Relaxed structures: BaPtCu

In BaPtCu, one Pt atom in 8 was replaced by Ni, Ga or Au. All runs used one cell of 24 atoms, in which the atoms and the lattice relaxed.

BaPtCu (P-6m2), relaxed in r2SCAN+rVV10:
{"group": "P-6m2", "cell": {"a": 4.336, "c": 4.457}, "sites": [["Ba", "1e", "2/3", "1/3", 0], ["Cu", "1d", "1/3", "2/3", 0.5], ["Pt", "1b", 0, 0, 0.5]]}

BaPtCu (P-6m2), relaxed in HSE06:
{"group": "P-6m2", "cell": {"a": 4.415, "c": 4.452}, "sites": [["Ba", "1e", "2/3", "1/3", 0], ["Cu", "1d", "1/3", "2/3", 0.5], ["Pt", "1b", 0, 0, 0.5]]}

Ni substituting for Pt in BaPtCu (P-6m2), 1 in 8, relaxed in r2SCAN:
{"group": "P-6m2", "cell": {"a": 8.677, "c": 9.01}, "sites": [["Ba", "2h", "1/3", "2/3", 0.2482], ["Ba", "6n", 0.3342, 0.1671, 0.25], ["Cu", "1e", "2/3", "1/3", 0], ["Cu", "1f", "2/3", "1/3", 0.5], ["Cu", "3j", 0.161, 0.322, 0], ["Cu", "3k", 0.1667, 0.3335, 0.5], ["Ni", "1a", 0, 0, 0], ["Pt", "1b", 0, 0, 0.5], ["Pt", "3j", 0.0028, 0.5014, 0], ["Pt", "3k", 0.0001, 0.5001, 0.5]]}

Ni substituting for Pt in BaPtCu (P-6m2), 1 in 8, relaxed in PBEsol:
{"group": "P-6m2", "cell": {"a": 8.598, "c": 8.838}, "sites": [["Ba", "2h", "1/3", "2/3", 0.2482], ["Ba", "6n", 0.334, 0.167, 0.2499], ["Cu", "1e", "2/3", "1/3", 0], ["Cu", "1f", "2/3", "1/3", 0.5], ["Cu", "3j", 0.161, 0.322, 0], ["Cu", "3k", 0.1667, 0.3335, 0.5], ["Ni", "1a", 0, 0, 0], ["Pt", "1b", 0, 0, 0.5], ["Pt", "3j", 0.0031, 0.5015, 0], ["Pt", "3k", 0.0001, 0.5, 0.5]]}

Ni substituting for Pt in BaPtCu (P-6m2), 1 in 8, relaxed in r2SCAN+rVV10:
{"group": "P-6m2", "cell": {"a": 8.634, "c": 8.927}, "sites": [["Ba", "2h", "1/3", "2/3", 0.2482], ["Ba", "6n", 0.3341, 0.167, 0.2499], ["Cu", "1e", "2/3", "1/3", 0], ["Cu", "1f", "2/3", "1/3", 0.5], ["Cu", "3j", 0.1608, 0.3217, 0], ["Cu", "3k", 0.1667, 0.3335, 0.5], ["Ni", "1a", 0, 0, 0], ["Pt", "1b", 0, 0, 0.5], ["Pt", "3j", 0.003, 0.5015, 0], ["Pt", "3k", 0.0001, 0.5, 0.5]]}

Ni substituting for Pt in BaPtCu (P-6m2), 1 in 8, relaxed in HSE06:
{"group": "P-6m2", "cell": {"a": 8.801, "c": 8.905}, "sites": [["Ba", "2h", "1/3", "2/3", 0.2484], ["Ba", "6n", 0.3345, 0.1672, 0.2504], ["Cu", "1e", "2/3", "1/3", 0], ["Cu", "1f", "2/3", "1/3", 0.5], ["Cu", "3j", 0.162, 0.3239, 0], ["Cu", "3k", 0.1667, 0.3335, 0.5], ["Ni", "1a", 0, 0, 0], ["Pt", "1b", 0, 0, 0.5], ["Pt", "3j", 0.0026, 0.5013, 0], ["Pt", "3k", 0.0001, 0.5, 0.5]]}

Ga substituting for Pt in BaPtCu (P-6m2), 1 in 8, relaxed in r2SCAN:
{"group": "P-6m2", "cell": {"a": 8.72, "c": 9.062}, "sites": [["Ba", "2h", "1/3", "2/3", 0.251], ["Ba", "6n", 0.3402, 0.1701, 0.2543], ["Cu", "1e", "2/3", "1/3", 0], ["Cu", "1f", "2/3", "1/3", 0.5], ["Cu", "3j", 0.1624, 0.3248, 0], ["Cu", "3k", 0.1661, 0.3322, 0.5], ["Ga", "1a", 0, 0, 0], ["Pt", "1b", 0, 0, 0.5], ["Pt", "3j", 0.0025, 0.5012, 0], ["Pt", "3k", 0.0011, 0.5005, 0.5]]}

Ga substituting for Pt in BaPtCu (P-6m2), 1 in 8, relaxed in PBEsol:
{"group": "P-6m2", "cell": {"a": 8.648, "c": 8.86}, "sites": [["Ba", "2h", "1/3", "2/3", 0.2507], ["Ba", "6n", 0.341, 0.1705, 0.2544], ["Cu", "1e", "2/3", "1/3", 0], ["Cu", "1f", "2/3", "1/3", 0.5], ["Cu", "3j", 0.1628, 0.3256, 0], ["Cu", "3k", 0.1661, 0.3322, 0.5], ["Ga", "1a", 0, 0, 0], ["Pt", "1b", 0, 0, 0.5], ["Pt", "3j", 0.0025, 0.5012, 0], ["Pt", "3k", 0.0011, 0.5005, 0.5]]}

Ga substituting for Pt in BaPtCu (P-6m2), 1 in 8, relaxed in r2SCAN+rVV10:
{"group": "P-6m2", "cell": {"a": 8.678, "c": 8.971}, "sites": [["Ba", "2h", "1/3", "2/3", 0.2509], ["Ba", "6n", 0.3404, 0.1702, 0.2541], ["Cu", "1e", "2/3", "1/3", 0], ["Cu", "1f", "2/3", "1/3", 0.5], ["Cu", "3j", 0.1623, 0.3247, 0], ["Cu", "3k", 0.1661, 0.3322, 0.5], ["Ga", "1a", 0, 0, 0], ["Pt", "1b", 0, 0, 0.5], ["Pt", "3j", 0.0026, 0.5013, 0], ["Pt", "3k", 0.0012, 0.5006, 0.5]]}

Ga substituting for Pt in BaPtCu (P-6m2), 1 in 8, relaxed in HSE06:
{"group": "P-6m2", "cell": {"a": 8.851, "c": 8.937}, "sites": [["Ba", "2h", "1/3", "2/3", 0.251], ["Ba", "6n", 0.3411, 0.1705, 0.2553], ["Cu", "1e", "2/3", "1/3", 0], ["Cu", "1f", "2/3", "1/3", 0.5], ["Cu", "3j", 0.1622, 0.3244, 0], ["Cu", "3k", 0.166, 0.3321, 0.5], ["Ga", "1a", 0, 0, 0], ["Pt", "1b", 0, 0, 0.5], ["Pt", "3j", 0.0017, 0.5009, 0], ["Pt", "3k", 0.0009, 0.5005, 0.5]]}

Au substituting for Pt in BaPtCu (P-6m2), 1 in 8, relaxed in r2SCAN:
{"group": "P-6m2", "cell": {"a": 8.756, "c": 9.003}, "sites": [["Au", "1a", 0, 0, 0], ["Ba", "2h", "1/3", "2/3", 0.2525], ["Ba", "6n", 0.338, 0.169, 0.2532], ["Cu", "1e", "2/3", "1/3", 0], ["Cu", "1f", "2/3", "1/3", 0.5], ["Cu", "3j", 0.171, 0.342, 0], ["Cu", "3k", 0.1663, 0.3326, 0.5], ["Pt", "1b", 0, 0, 0.5], ["Pt", "3j", 0.5011, 0.0023, 0], ["Pt", "3k", 0.0001, 0.5001, 0.5]]}

Au substituting for Pt in BaPtCu (P-6m2), 1 in 8, relaxed in PBEsol:
{"group": "P-6m2", "cell": {"a": 8.673, "c": 8.836}, "sites": [["Au", "1a", 0, 0, 0], ["Ba", "2h", "1/3", "2/3", 0.2521], ["Ba", "6n", 0.3381, 0.169, 0.2531], ["Cu", "1e", "2/3", "1/3", 0], ["Cu", "1f", "2/3", "1/3", 0.5], ["Cu", "3j", 0.1705, 0.3411, 0], ["Cu", "3k", 0.1663, 0.3327, 0.5], ["Pt", "1b", 0, 0, 0.5], ["Pt", "3j", 0.5011, 0.0022, 0], ["Pt", "3k", 0.0002, 0.5001, 0.5]]}

Au substituting for Pt in BaPtCu (P-6m2), 1 in 8, relaxed in r2SCAN+rVV10:
{"group": "P-6m2", "cell": {"a": 8.711, "c": 8.919}, "sites": [["Au", "1a", 0, 0, 0], ["Ba", "2h", "1/3", "2/3", 0.2524], ["Ba", "6n", 0.3379, 0.1689, 0.253], ["Cu", "1e", "2/3", "1/3", 0], ["Cu", "1f", "2/3", "1/3", 0.5], ["Cu", "3j", 0.1708, 0.3416, 0], ["Cu", "3k", 0.1663, 0.3327, 0.5], ["Pt", "1b", 0, 0, 0.5], ["Pt", "3j", 0.5011, 0.0022, 0], ["Pt", "3k", 0.0001, 0.5001, 0.5]]}

Au substituting for Pt in BaPtCu (P-6m2), 1 in 8, relaxed in HSE06:
{"group": "P-6m2", "cell": {"a": 8.881, "c": 8.904}, "sites": [["Au", "1a", 0, 0, 0], ["Ba", "2h", "1/3", "2/3", 0.2529], ["Ba", "6n", 0.339, 0.1695, 0.2541], ["Cu", "1e", "2/3", "1/3", 0], ["Cu", "1f", "2/3", "1/3", 0.5], ["Cu", "3j", 0.171, 0.342, 0], ["Cu", "3k", 0.1663, 0.3326, 0.5], ["Pt", "1b", 0, 0, 0.5], ["Pt", "3j", 0.5012, 0.0024, 0], ["Pt", "3k", 0.5, 0, 0.5]]}
